Crystal record: LaPd5Al4 (P4/mmm)

LaPd5Al4 was modelled from ScPd5Al4 (P4/mmm) by replacing Sc by La.

Structure relaxed by r2SCAN in a DFT program. Relaxed separately: the hybrid HSE06, PBEsol and the machine-learned potential PET-OMat-S.

Computing times, on virtual CPUs of a shared AMD EPYC server
Method | k-points | One run
r2SCAN | 11×11×2 | 53 s on 1 CPU
PBEsol | 11×11×2 | 28 s on 1 CPU
r2SCAN+SOC | 11×11×2 | 71 s on 2 CPUs
HSE03 | 10×10×2 | 40 s on 6 CPUs
HSE06 | 10×10×2 | 40 s on 6 CPUs
PET-OMat-S | n/a | under 1 s on 1 CPU
One run is the wall time to compute the 10-atom cell from scratch, at fixed geometry with those k-points, plus any analysis of its bands, orbitals and charges, which differs between methods.

HSE06 tends to make a metal's bands too wide and its moments too large, so a GGA is often nearer to measurement. The density of states is a broadened average over interpolated bands, and can be 20% or more from the value at the Fermi level itself.

Property | r2SCAN | HSE06 | PBEsol | PET-OMat-S
Formation energy (eV/atom) | −0.851 | −0.984 | −0.848 | −0.813
Volume per atom (Å³) | 15.90 | 15.93 | 15.64 | 16.26
Bulk modulus (GPa) | 139 | n/a | 142 | 120
Density of states at E_F (states/eV per atom) | 0.33 | 0.30 | 0.36 | n/a
Shear modulus (GPa) | 51 | n/a | 51 | 39
Highest phonon at Γ (cm⁻¹) | n/a | n/a | 328 | 306

It has no band gap in r2SCAN, and the states at the Fermi level are mainly Al p, La d and Pd d. It has none in HSE03 or HSE06 either.

At 0 K, PBEsol finds no imaginary vibration at the zone centre, though PET-OMat-S finds a vibration that is very soft or unstable.

{"space_group": "P4/mmm (No. 123)", "abc_angstrom": [3.124, 3.124, 16.293], "angles": [90, 90, 90], "sites": [["Al", "2g", 0, 0, 0.2259], ["Al", "2g", 0, 0, 0.4098], ["La", "1a", 0, 0, 0], ["Pd", "1d", 0.5, 0.5, 0.5], ["Pd", "2h", 0.5, 0.5, 0.1445], ["Pd", "2h", 0.5, 0.5, 0.3232]]}